Relaxed structures: InGaSb2

In InGaSb2, every Ga atom was replaced by B or Al. Each began in the structure of InGaSb2, and the atoms and the lattice relaxed within its symmetry.

InGaSb2 (R3m), relaxed in MS-PBEl (VASP):
{"group": "R3m", "cell": {"a": 4.503, "c": 44.346}, "sites": [["Ga", "3a", 0, 0, 0.0022], ["Ga", "3a", 0, 0, 0.7479], ["In", "3a", 0, 0, 0.2523], ["In", "3a", 0, 0, 0.4982], ["Sb", "3a", 0, 0, 0.0626], ["Sb", "3a", 0, 0, 0.3165], ["Sb", "3a", 0, 0, 0.5621], ["Sb", "3a", 0, 0, 0.8082]]}

InGaSb2 (R3m), relaxed in r2SCAN+SOC (our DFT code):
{"group": "R3m", "cell": {"a": 4.487, "c": 44.093}, "sites": [["Ga", "3a", 0, 0, 0.2521], ["Ga", "3a", 0, 0, 0.9979], ["In", "3a", 0, 0, 0.5018], ["In", "3a", 0, 0, 0.7476], ["Sb", "3a", 0, 0, 0.1919], ["Sb", "3a", 0, 0, 0.4378], ["Sb", "3a", 0, 0, 0.6833], ["Sb", "3a", 0, 0, 0.9375]]}

InBSb2 (R3m), unstable to distortion according to a learned potential, relaxed in r2SCAN (our DFT code):
{"group": "R3m", "cell": {"a": 3.695, "c": 50.822}, "sites": [["B", "3a", 0, 0, 0.264], ["B", "3a", 0, 0, 0.9907], ["In", "3a", 0, 0, 0.4971], ["In", "3a", 0, 0, 0.7285], ["Sb", "3a", 0, 0, 0.2194], ["Sb", "3a", 0, 0, 0.4323], ["Sb", "3a", 0, 0, 0.6723], ["Sb", "3a", 0, 0, 0.9457]]}

InBSb2 (R3m), unstable to distortion according to a learned potential, relaxed in PBEsol (our DFT code):
{"group": "R3m", "cell": {"a": 3.612, "c": 50.747}, "sites": [["B", "3a", 0, 0, 0.0106], ["B", "3a", 0, 0, 0.7374], ["In", "3a", 0, 0, 0.2716], ["In", "3a", 0, 0, 0.5014], ["Sb", "3a", 0, 0, 0.0553], ["Sb", "3a", 0, 0, 0.3288], ["Sb", "3a", 0, 0, 0.5631], ["Sb", "3a", 0, 0, 0.7818]]}

InBSb2 (R3m), unstable to distortion according to a learned potential, relaxed in MS-PBEl (VASP):
{"group": "R3m", "cell": {"a": 3.655, "c": 50.935}, "sites": [["B", "3a", 0, 0, 0.0103], ["B", "3a", 0, 0, 0.7374], ["In", "3a", 0, 0, 0.2711], ["In", "3a", 0, 0, 0.5016], ["Sb", "3a", 0, 0, 0.0553], ["Sb", "3a", 0, 0, 0.3284], ["Sb", "3a", 0, 0, 0.5637], ["Sb", "3a", 0, 0, 0.7821]]}

InBSb2 (R3m), unstable to distortion according to a learned potential, relaxed in r2SCAN+SOC (our DFT code):
{"group": "R3m", "cell": {"a": 3.705, "c": 50.661}, "sites": [["B", "3a", 0, 0, 0.2636], ["B", "3a", 0, 0, 0.9905], ["In", "3a", 0, 0, 0.499], ["In", "3a", 0, 0, 0.7284], ["Sb", "3a", 0, 0, 0.2189], ["Sb", "3a", 0, 0, 0.4321], ["Sb", "3a", 0, 0, 0.6721], ["Sb", "3a", 0, 0, 0.9454]]}

InBSb2 (R3m), unstable to distortion according to a learned potential, relaxed in HSE06 (our DFT code):
{"group": "R3m", "cell": {"a": 3.649, "c": 50.968}, "sites": [["B", "3a", 0, 0, 0.2637], ["B", "3a", 0, 0, 0.9901], ["In", "3a", 0, 0, 0.4978], ["In", "3a", 0, 0, 0.728], ["Sb", "3a", 0, 0, 0.2194], ["Sb", "3a", 0, 0, 0.4343], ["Sb", "3a", 0, 0, 0.6715], ["Sb", "3a", 0, 0, 0.9454]]}

InAlSb2 (R3m), held on the lattice of InGaSb2, relaxed in r2SCAN (our DFT code):
{"group": "R3m", "cell": {"a": 4.486, "c": 44.106}, "sites": [["Al", "3a", 0, 0, 0.0018], ["Al", "3a", 0, 0, 0.7481], ["In", "3a", 0, 0, 0.2522], ["In", "3a", 0, 0, 0.4984], ["Sb", "3a", 0, 0, 0.0625], ["Sb", "3a", 0, 0, 0.3164], ["Sb", "3a", 0, 0, 0.5622], ["Sb", "3a", 0, 0, 0.8084]]}

InAlSb2 (R3m), held on the lattice of InGaSb2, relaxed in PBEsol (our DFT code):
{"group": "R3m", "cell": {"a": 4.467, "c": 43.863}, "sites": [["Al", "3a", 0, 0, 0.252], ["Al", "3a", 0, 0, 0.9983], ["In", "3a", 0, 0, 0.5016], ["In", "3a", 0, 0, 0.7478], ["Sb", "3a", 0, 0, 0.1915], ["Sb", "3a", 0, 0, 0.4377], ["Sb", "3a", 0, 0, 0.6836], ["Sb", "3a", 0, 0, 0.9374]]}

InAlSb2 (R3m), held on the lattice of InGaSb2, relaxed in HSE06 (our DFT code):
{"group": "R3m", "cell": {"a": 4.486, "c": 44.082}, "sites": [["Al", "3a", 0, 0, 0.2519], ["Al", "3a", 0, 0, 0.9982], ["In", "3a", 0, 0, 0.5016], ["In", "3a", 0, 0, 0.7478], ["Sb", "3a", 0, 0, 0.1915], ["Sb", "3a", 0, 0, 0.4378], ["Sb", "3a", 0, 0, 0.6836], ["Sb", "3a", 0, 0, 0.9375]]}
